Relaxed structures: Ti5Nb2C6N

One point defect at a time was put into Ti5Nb2C6N: N-on-C antisite (site 4 of 6); Ti vacancy (site 5 of 5). The perfect cell has 28 atoms. Its lattice was held, and the atoms relaxed.

Ti5Nb2C6N (P1), relaxed in r2SCAN:
28
Lattice="0 -6.1705 0 -6.717 -1.5426 -0.0008 -3.8897 1.5426 -7.0144" pbc="T T T"
C -6.038 -4.628 -6.547
C -6.038 -1.543 -6.547
Ti -8.12 -4.629 -5.991
Ti -8.12 -1.543 -5.991
C -3.503 -3.086 -5.496
C -3.503 0 -5.496
Nb -5.669 -3.085 -4.985
Nb -5.669 0 -4.985
C -7.801 -6.171 -4.521
C -7.801 -3.085 -4.521
Ti -3.157 -4.628 -4.005
Ti -3.157 -1.543 -4.005
C -5.292 -4.628 -3.457
C -5.292 -1.543 -3.457
Ti -7.442 -4.627 -2.992
Ti -7.442 -1.542 -2.992
C -2.836 -3.085 -2.494
C -2.836 0 -2.494
Ti -4.929 -6.17 -2.043
Ti -4.929 -3.085 -2.043
C -7.077 -6.17 -1.53
C -7.077 -3.085 -1.53
Ti -2.51 -4.628 -1.013
Ti -2.51 -1.543 -1.013
N -4.571 -4.627 -0.508
N -4.571 -1.542 -0.508
Nb -6.715 -4.628 -0.018
Nb -6.715 -1.543 -0.018

Ti5Nb2C6N (P1), relaxed in PBEsol:
28
Lattice="0 -6.1261 0 -6.667 -1.5315 -0.0003 -3.8602 1.5315 -6.9603" pbc="T T T"
C -5.994 -4.595 -6.498
C -5.994 -1.531 -6.498
Ti -8.062 -4.595 -5.95
Ti -8.062 -1.532 -5.95
C -3.476 -3.063 -5.449
C -3.476 0 -5.449
Nb -5.626 -3.063 -4.948
Nb -5.626 0 -4.948
C -7.745 -6.126 -4.484
C -7.745 -3.063 -4.484
Ti -3.138 -4.595 -3.97
Ti -3.138 -1.532 -3.97
C -5.253 -4.595 -3.43
C -5.253 -1.532 -3.429
Ti -7.385 -4.594 -2.974
Ti -7.385 -1.531 -2.974
C -2.813 -3.063 -2.476
C -2.813 0 -2.476
Ti -4.894 -6.126 -2.016
Ti -4.894 -3.063 -2.016
C -7.024 -6.126 -1.522
C -7.024 -3.063 -1.522
Ti -2.488 -4.594 -1.006
Ti -2.488 -1.531 -1.006
N -4.536 -4.594 -0.504
N -4.536 -1.531 -0.504
Nb -6.662 -4.595 -0.018
Nb -6.662 -1.532 -0.017

Ti5Nb2C6N (P1), relaxed in r2SCAN+rVV10:
28
Lattice="0 -6.1609 0 -6.7064 -1.5402 -0.0005 -3.8832 1.5402 -7.0029" pbc="T T T"
C -6.029 -4.621 -6.537
C -6.029 -1.54 -6.537
Ti -8.107 -4.621 -5.982
Ti -8.107 -1.541 -5.982
C -3.496 -3.081 -5.486
C -3.496 0 -5.486
Nb -5.66 -3.081 -4.977
Nb -5.66 0 -4.977
C -7.789 -6.161 -4.513
C -7.789 -3.081 -4.513
Ti -3.153 -4.621 -3.998
Ti -3.153 -1.54 -3.998
C -5.283 -4.621 -3.451
C -5.283 -1.54 -3.451
Ti -7.43 -4.62 -2.988
Ti -7.43 -1.54 -2.988
C -2.831 -3.08 -2.49
C -2.831 0 -2.49
Ti -4.921 -6.161 -2.037
Ti -4.921 -3.08 -2.037
C -7.066 -6.161 -1.528
C -7.066 -3.08 -1.528
Ti -2.505 -4.621 -1.012
Ti -2.505 -1.54 -1.012
N -4.563 -4.62 -0.507
N -4.563 -1.54 -0.507
Nb -6.705 -4.621 -0.017
Nb -6.705 -1.54 -0.017

A neutral N-on-C antisite (site 4 of 6) in Ti5Nb2C6N (P1), 28-atom cell, relaxed in r2SCAN:
28
Lattice="0 -6.1705 0 -6.717 -1.5426 -0.0008 -3.8897 1.5426 -7.0144" pbc="T T T"
Nb -3.893 1.528 -7.012
C -6.035 -4.625 -6.553
C -6.039 -1.545 -6.553
Ti -8.121 -4.627 -5.994
Ti -8.114 -1.545 -5.99
C -3.503 -3.086 -5.496
C -3.502 0 -5.509
Nb -5.667 -3.085 -4.989
Nb -5.675 -0.001 -4.984
C -7.799 -6.171 -4.512
C -7.799 -3.085 -4.508
Ti -3.155 -4.628 -4.012
Ti -3.156 -1.542 -4.012
C -5.297 -4.631 -3.451
C -5.293 -1.54 -3.451
Ti -7.444 -4.628 -2.995
Ti -7.444 -1.54 -2.994
C -2.829 -3.09 -2.491
C -2.838 0.005 -2.49
Ti -4.913 -6.172 -2.056
Ti -4.934 -3.082 -2.041
N -7.079 -6.171 -1.535
C -7.077 -3.085 -1.527
Ti -2.52 -4.626 -1.014
Ti -2.505 -1.544 -1.012
N -4.566 -4.633 -0.515
N -4.58 -1.537 -0.513
Nb -0.001 -3.074 -0.001

A neutral N-on-C antisite (site 4 of 6) in Ti5Nb2C6N (P1), 28-atom cell, relaxed in PBEsol:
28
Lattice="0 -6.1261 0 -6.667 -1.5315 -0.0003 -3.8602 1.5315 -6.9603" pbc="T T T"
C -5.992 -4.592 -6.503
C -5.994 -1.534 -6.503
Ti -8.062 -4.593 -5.952
Ti -8.058 -1.534 -5.95
C -3.476 -0.001 -5.46
C -3.476 -3.063 -5.449
Nb -5.625 -3.063 -4.951
Nb -5.629 -0.001 -4.949
C -7.743 -6.126 -4.477
C -7.742 -3.062 -4.472
Ti -3.136 -4.596 -3.976
Ti -3.136 -1.53 -3.976
C -5.257 -4.597 -3.425
C -5.254 -1.53 -3.425
Ti -7.386 -4.598 -2.975
Ti -7.386 -1.527 -2.975
C -2.808 -3.067 -2.474
C -2.815 0.004 -2.473
Ti -4.884 -6.128 -2.025
Ti -4.896 -3.061 -2.014
N -7.027 -6.126 -1.526
C -7.025 -3.063 -1.52
Ti -2.494 -4.593 -1.008
Ti -2.485 -1.532 -1.006
N -4.531 -4.599 -0.51
N -4.542 -1.527 -0.508
Nb -6.663 -4.586 -0.006
Nb -6.665 -1.542 -0.003

A neutral N-on-C antisite (site 4 of 6) in Ti5Nb2C6N (P1), 28-atom cell, relaxed in r2SCAN+rVV10:
28
Lattice="0 -6.1609 0 -6.7064 -1.5402 -0.0005 -3.8832 1.5402 -7.0029" pbc="T T T"
Nb -3.886 1.526 -7.001
C -6.026 -4.618 -6.543
C -6.029 -1.543 -6.543
Ti -8.109 -4.619 -5.986
Ti -8.101 -1.543 -5.982
C -3.497 -3.081 -5.486
C -3.496 0 -5.498
Nb -5.657 -3.08 -4.981
Nb -5.665 -0.001 -4.976
C -7.787 -6.161 -4.505
C -7.787 -3.08 -4.501
Ti -3.15 -4.621 -4.004
Ti -3.152 -1.539 -4.005
C -5.289 -4.623 -3.444
C -5.284 -1.538 -3.445
Ti -7.431 -4.621 -2.99
Ti -7.431 -1.537 -2.989
C -2.824 -3.085 -2.487
C -2.834 0.005 -2.486
Ti -4.907 -6.163 -2.05
Ti -4.926 -3.078 -2.035
N -7.068 -6.161 -1.533
C -7.066 -3.08 -1.526
Ti -2.515 -4.619 -1.013
Ti -2.5 -1.542 -1.011
N -4.559 -4.626 -0.514
N -4.572 -1.534 -0.512
Nb 0 -3.07 -0.001

A neutral Ti vacancy (site 5 of 5) in Ti5Nb2C6N (P1), 28-atom cell, relaxed in r2SCAN:
27
Lattice="0 -6.1705 0 -6.717 -1.5426 -0.0008 -3.8897 1.5426 -7.0144" pbc="T T T"
C -6.019 -4.657 -6.487
C -6.038 -1.513 -6.472
Ti -8.1 -4.605 -6.045
Ti -8.121 -1.569 -6.046
C -3.52 -3.092 -5.52
C -3.513 0.005 -5.507
Nb -5.688 -3.08 -5.015
Nb -5.669 -0.003 -4.947
C -7.802 -6.165 -4.502
C -7.798 -3.088 -4.547
Ti -3.141 -4.625 -3.968
Ti -3.158 -1.54 -4.025
C -5.297 -1.547 -3.458
C -5.27 -4.623 -3.441
Ti -7.467 -4.642 -2.974
Ti -7.452 -1.529 -2.972
C -2.848 -3.036 -2.554
C -2.834 -0.053 -2.554
Ti -4.84 -6.134 -1.99
Ti -4.865 -3.108 -2
C -7.001 -6.178 -1.535
C -7.102 -3.086 -1.531
Ti -2.513 -1.544 -1.038
N -4.671 -4.619 -0.473
N -4.54 -1.543 -0.513
Nb -0.047 -6.157 -0.028
Nb -0.064 -3.112 -0.04

A neutral Ti vacancy (site 5 of 5) in Ti5Nb2C6N (P1), 28-atom cell, relaxed in PBEsol:
27
Lattice="0 -6.1261 0 -6.667 -1.5315 -0.0003 -3.8602 1.5315 -6.9603" pbc="T T T"
C -5.979 -4.615 -6.453
C -5.996 -1.51 -6.443
Ti -8.045 -4.573 -6.001
Ti -8.064 -1.554 -5.999
C -3.489 -3.067 -5.467
C -3.485 0.002 -5.457
Nb -5.642 -3.061 -4.975
Nb -5.626 -0.001 -4.913
C -7.744 -6.123 -4.47
C -7.743 -3.065 -4.502
Ti -3.138 -1.531 -3.991
Ti -3.123 -4.591 -3.938
C -5.235 -4.592 -3.418
C -5.257 -1.534 -3.43
Ti -7.405 -4.605 -2.959
Ti -7.391 -1.522 -2.959
C -2.822 -3.024 -2.523
C -2.811 -0.042 -2.524
Ti -4.812 -6.095 -1.97
Ti -4.84 -3.085 -1.974
C -6.961 -6.133 -1.526
C -7.041 -3.064 -1.525
Ti -2.49 -1.533 -1.022
N -4.622 -4.587 -0.473
N -4.512 -1.531 -0.507
Nb -0.032 -6.114 -0.029
Nb -0.059 -3.084 -0.034

A neutral Ti vacancy (site 5 of 5) in Ti5Nb2C6N (P1), 28-atom cell, relaxed in r2SCAN+rVV10:
27
Lattice="0 -6.1609 0 -6.7064 -1.5402 -0.0005 -3.8832 1.5402 -7.0029" pbc="T T T"
C -6.01 -4.648 -6.48
C -6.03 -1.513 -6.466
Ti -8.088 -4.598 -6.035
Ti -8.108 -1.566 -6.036
C -3.513 -3.087 -5.509
C -3.507 0.005 -5.497
Nb -5.679 -3.076 -5.007
Nb -5.659 -0.002 -4.94
C -7.79 -6.156 -4.496
C -7.787 -3.083 -4.538
Ti -3.137 -4.617 -3.961
Ti -3.154 -1.538 -4.017
C -5.288 -1.544 -3.451
C -5.263 -4.616 -3.436
Ti -7.454 -4.634 -2.97
Ti -7.439 -1.527 -2.968
C -2.843 -3.034 -2.546
C -2.829 -0.05 -2.547
Ti -4.833 -6.125 -1.985
Ti -4.859 -3.103 -1.994
C -6.993 -6.168 -1.533
C -7.089 -3.081 -1.53
Ti -2.508 -1.541 -1.035
N -4.66 -4.613 -0.473
N -4.534 -1.541 -0.512
Nb -0.045 -6.148 -0.028
Nb -0.063 -3.107 -0.039
